Relaxed structures: Zn8SeTe7

One point defect at a time was put into Zn8SeTe7: Zn vacancy (site 3 of 8); Te vacancy (site 1 of 7). The perfect cell has 48 atoms. Its lattice was held, and the atoms relaxed.

Zn8SeTe7 (P3m1), relaxed in r2SCAN+rVV10:
{"group": "P3m1", "cell": {"a": 4.254, "c": 27.979}, "sites": [["Se", "1c", "2/3", "1/3", 0.6558], ["Te", "1b", "1/3", "2/3", 0.0298], ["Te", "1b", "1/3", "2/3", 0.2833], ["Te", "1b", "1/3", "2/3", 0.5367], ["Te", "1b", "1/3", "2/3", 0.7764], ["Te", "1c", "2/3", "1/3", 0.1566], ["Te", "1c", "2/3", "1/3", 0.41], ["Te", "1c", "2/3", "1/3", 0.9031], ["Zn", "1b", "1/3", "2/3", 0.1239], ["Zn", "1b", "1/3", "2/3", 0.3774], ["Zn", "1b", "1/3", "2/3", 0.6311], ["Zn", "1b", "1/3", "2/3", 0.8704], ["Zn", "1c", "2/3", "1/3", 0.2506], ["Zn", "1c", "2/3", "1/3", 0.5041], ["Zn", "1c", "2/3", "1/3", 0.7435], ["Zn", "1c", "2/3", "1/3", 0.9972]]}

A neutral Zn vacancy (site 3 of 8) in Zn8SeTe7 (P3m1), 48-atom cell, spin-polarized, relaxed in r2SCAN:
{"group": "P31m", "cell": {"a": 7.408, "c": 28.133}, "sites": [["Se", "1a", 0, 0, 0.3402], ["Se", "2b", "1/3", "2/3", 0.3437], ["Te", "1a", 0, 0, 0.0973], ["Te", "1a", 0, 0, 0.5897], ["Te", "1a", 0, 0, 0.8438], ["Te", "2b", "1/3", "2/3", 0.0977], ["Te", "2b", "1/3", "2/3", 0.5898], ["Te", "2b", "1/3", "2/3", 0.8437], ["Te", "3c", 0, 0.3199, 0.2244], ["Te", "3c", 0, 0.3332, 0.7168], ["Te", "3c", 0, 0.3335, 0.9707], ["Te", "3c", 0, 0.3336, 0.4626], ["Zn", "1a", 0, 0, 0.0038], ["Zn", "1a", 0, 0, 0.4947], ["Zn", "1a", 0, 0, 0.7497], ["Zn", "2b", "1/3", "2/3", 0.0039], ["Zn", "2b", "1/3", "2/3", 0.2563], ["Zn", "2b", "1/3", "2/3", 0.4948], ["Zn", "2b", "1/3", "2/3", 0.7496], ["Zn", "3c", 0, 0.3202, 0.3662], ["Zn", "3c", 0, 0.3331, 0.6224], ["Zn", "3c", 0, 0.3335, 0.8767], ["Zn", "3c", 0, 0.334, 0.132]]}

A neutral Zn vacancy (site 3 of 8) in Zn8SeTe7 (P3m1), 48-atom cell, spin-polarized, relaxed in PBEsol (doubtful):
{"group": "P31m", "cell": {"a": 7.351, "c": 27.904}, "sites": [["Se", "1a", 0, 0, 0.6613], ["Se", "2b", "1/3", "2/3", 0.657], ["Te", "1a", 0, 0, 0.1559], ["Te", "1a", 0, 0, 0.4107], ["Te", "1a", 0, 0, 0.9026], ["Te", "2b", "1/3", "2/3", 0.1561], ["Te", "2b", "1/3", "2/3", 0.4107], ["Te", "2b", "1/3", "2/3", 0.9012], ["Te", "3c", 0, 0.666, 0.0289], ["Te", "3c", 0, 0.6667, 0.5382], ["Te", "3c", 0, 0.6667, 0.2833], ["Te", "3c", 0, 0.6918, 0.7743], ["Zn", "1a", 0, 0, 0.2502], ["Zn", "1a", 0, 0, 0.5058], ["Zn", "1a", 0, 0, 0.996], ["Zn", "2b", "1/3", "2/3", 0.2503], ["Zn", "2b", "1/3", "2/3", 0.5058], ["Zn", "2b", "1/3", "2/3", 0.7454], ["Zn", "2b", "1/3", "2/3", 0.995], ["Zn", "3c", 0, 0.6663, 0.1228], ["Zn", "3c", 0, 0.6667, 0.3779], ["Zn", "3c", 0, 0.6673, 0.8668], ["Zn", "3c", 0, 0.6789, 0.6347]]}

A neutral Zn vacancy (site 3 of 8) in Zn8SeTe7 (P3m1), 48-atom cell, spin-polarized, relaxed in r2SCAN+rVV10:
{"group": "P31m", "cell": {"a": 7.369, "c": 27.979}, "sites": [["Se", "1a", 0, 0, 0.3393], ["Se", "2b", "1/3", "2/3", 0.3437], ["Te", "1a", 0, 0, 0.0973], ["Te", "1a", 0, 0, 0.5895], ["Te", "1a", 0, 0, 0.8439], ["Te", "2b", "1/3", "2/3", 0.0982], ["Te", "2b", "1/3", "2/3", 0.5895], ["Te", "2b", "1/3", "2/3", 0.8437], ["Te", "3c", 0, 0.6662, 0.9708], ["Te", "3c", 0, 0.6666, 0.4622], ["Te", "3c", 0, 0.6667, 0.7167], ["Te", "3c", 0, 0.6847, 0.225], ["Zn", "1a", 0, 0, 0.0038], ["Zn", "1a", 0, 0, 0.4945], ["Zn", "1a", 0, 0, 0.7497], ["Zn", "2b", "1/3", "2/3", 0.0044], ["Zn", "2b", "1/3", "2/3", 0.2558], ["Zn", "2b", "1/3", "2/3", 0.4945], ["Zn", "2b", "1/3", "2/3", 0.7496], ["Zn", "3c", 0, 0.6664, 0.8769], ["Zn", "3c", 0, 0.6667, 0.1325], ["Zn", "3c", 0, 0.6668, 0.6223], ["Zn", "3c", 0, 0.6796, 0.3658]]}

A neutral Te vacancy (site 1 of 7) in Zn8SeTe7 (P3m1), 48-atom cell, relaxed in r2SCAN:
47
Lattice="6.4153 3.7039 0 0 7.4077 0 0 0 28.1325" pbc="T T T"
Zn 4.14 2.583 0.137
Zn 6.248 6.235 0.137
Zn 1.845 6.342 0.645
Te 0.123 2.562 2.742
Te 4.258 9.724 2.742
Zn 0.47 5.549 3.265
Zn 1.845 7.93 3.265
Zn 4.736 4.674 3.736
Te 0.156 4.924 6.026
Te 2.229 8.515 6.026
Te 4.339 4.902 6.277
Zn 0.159 2.43 7.022
Zn 4.39 9.759 7.022
Zn 2.143 6.171 7.182
Se 0.092 2.44 9.531
Se 4.349 9.812 9.531
Se 2.206 6.134 9.63
Zn 0.056 4.888 10.304
Zn 4.369 4.886 10.278
Zn 2.21 8.619 10.304
Te 0.027 4.918 12.986
Te 4.315 4.917 12.969
Te 2.17 8.629 12.986
Zn 0.026 2.452 13.93
Zn 2.169 6.155 13.919
Zn 4.305 9.863 13.93
Te 4.264 2.477 16.602
Te 2.125 6.181 16.603
Te 6.402 6.181 16.602
Zn 4.262 4.947 17.547
Zn 2.122 1.248 17.551
Zn 6.396 8.65 17.551
Te 2.081 1.28 20.228
Te 4.229 4.966 20.219
Te 6.347 8.669 20.228
Zn 2.081 6.206 21.123
Zn 4.215 2.51 21.198
Zn 6.349 6.206 21.198
Te 2.047 6.226 23.785
Te 4.179 2.541 23.881
Te 6.304 6.222 23.881
Zn 2.04 1.253 24.77
Zn 4.131 5.023 24.848
Zn 6.35 8.719 24.77
Te 1.992 1.264 27.441
Te 6.317 8.754 27.441
Te 3.999 5.099 27.537

A neutral Te vacancy (site 1 of 7) in Zn8SeTe7 (P3m1), 48-atom cell, relaxed in PBEsol:
47
Lattice="6.3666 3.6757 0 0 7.3515 0 0 0 27.904" pbc="T T T"
Zn 4.088 2.574 0.108
Zn 6.181 6.2 0.108
Zn 1.795 6.315 0.812
Te 0.138 2.554 2.703
Te 4.224 9.631 2.703
Zn 0.467 5.452 3.191
Zn 1.879 7.897 3.191
Zn 4.717 4.628 3.697
Te 0.166 4.884 5.93
Te 2.22 8.441 5.93
Te 4.308 4.864 6.222
Zn 0.17 2.41 6.932
Zn 4.364 9.675 6.932
Zn 2.125 6.125 7.11
Se 0.098 2.42 9.429
Se 4.319 9.732 9.429
Se 2.191 6.086 9.543
Zn 0.056 4.848 10.209
Zn 4.342 4.844 10.173
Zn 2.196 8.554 10.209
Te 4.282 4.879 12.849
Te 0.026 4.881 12.873
Te 2.153 8.564 12.873
Zn 0.024 2.433 13.815
Zn 2.154 6.108 13.805
Zn 4.272 9.79 13.815
Te 4.23 2.459 16.467
Te 2.109 6.134 16.47
Te 6.352 6.134 16.467
Zn 2.105 1.24 17.417
Zn 4.231 4.909 17.412
Zn 6.345 8.584 17.417
Te 2.064 1.276 20.074
Te 4.2 4.926 20.064
Te 6.294 8.602 20.074
Zn 2.065 6.159 20.952
Zn 4.183 2.492 21.052
Zn 6.3 6.159 21.052
Te 2.033 6.178 23.592
Te 4.146 2.524 23.716
Te 6.254 6.174 23.716
Zn 2.024 1.233 24.592
Zn 6.31 8.658 24.592
Zn 4.09 4.99 24.681
Te 1.96 1.228 27.244
Te 6.283 8.716 27.244
Te 3.919 5.089 27.347

A neutral Te vacancy (site 1 of 7) in Zn8SeTe7 (P3m1), 48-atom cell, relaxed in r2SCAN+rVV10:
47
Lattice="6.3817 3.6845 0 0 7.3689 0 0 0 27.9793" pbc="T T T"
Zn 4.106 2.571 0.108
Zn 6.209 6.212 0.108
Zn 1.814 6.322 0.794
Te 0.128 2.55 2.712
Te 4.237 9.668 2.712
Zn 0.471 5.461 3.218
Zn 1.888 7.915 3.218
Zn 4.693 4.659 3.698
Te 0.161 4.899 5.966
Te 2.219 8.465 5.966
Te 4.312 4.88 6.233
Zn 0.161 2.419 6.962
Zn 4.367 9.704 6.962
Zn 2.13 6.139 7.14
Se 0.094 2.427 9.462
Se 4.327 9.758 9.462
Se 2.195 6.102 9.574
Zn 0.055 4.861 10.239
Zn 4.351 4.857 10.209
Zn 2.2 8.576 10.239
Te 0.027 4.892 12.907
Te 4.293 4.89 12.887
Te 2.159 8.584 12.907
Zn 2.159 6.122 13.843
Zn 0.026 2.438 13.853
Zn 4.283 9.812 13.853
Te 4.241 2.464 16.509
Te 2.114 6.148 16.511
Te 6.368 6.148 16.509
Zn 2.111 1.242 17.462
Zn 4.241 4.92 17.456
Zn 6.361 8.605 17.462
Te 2.069 1.278 20.124
Te 4.21 4.938 20.113
Te 6.31 8.622 20.124
Zn 2.07 6.174 21.006
Zn 4.193 2.498 21.102
Zn 6.315 6.173 21.102
Te 2.039 6.192 23.652
Te 4.156 2.53 23.771
Te 6.269 6.189 23.771
Zn 2.028 1.237 24.651
Zn 4.102 5.001 24.742
Zn 6.324 8.678 24.651
Te 1.973 1.23 27.307
Te 6.303 8.73 27.307
Te 3.947 5.09 27.415
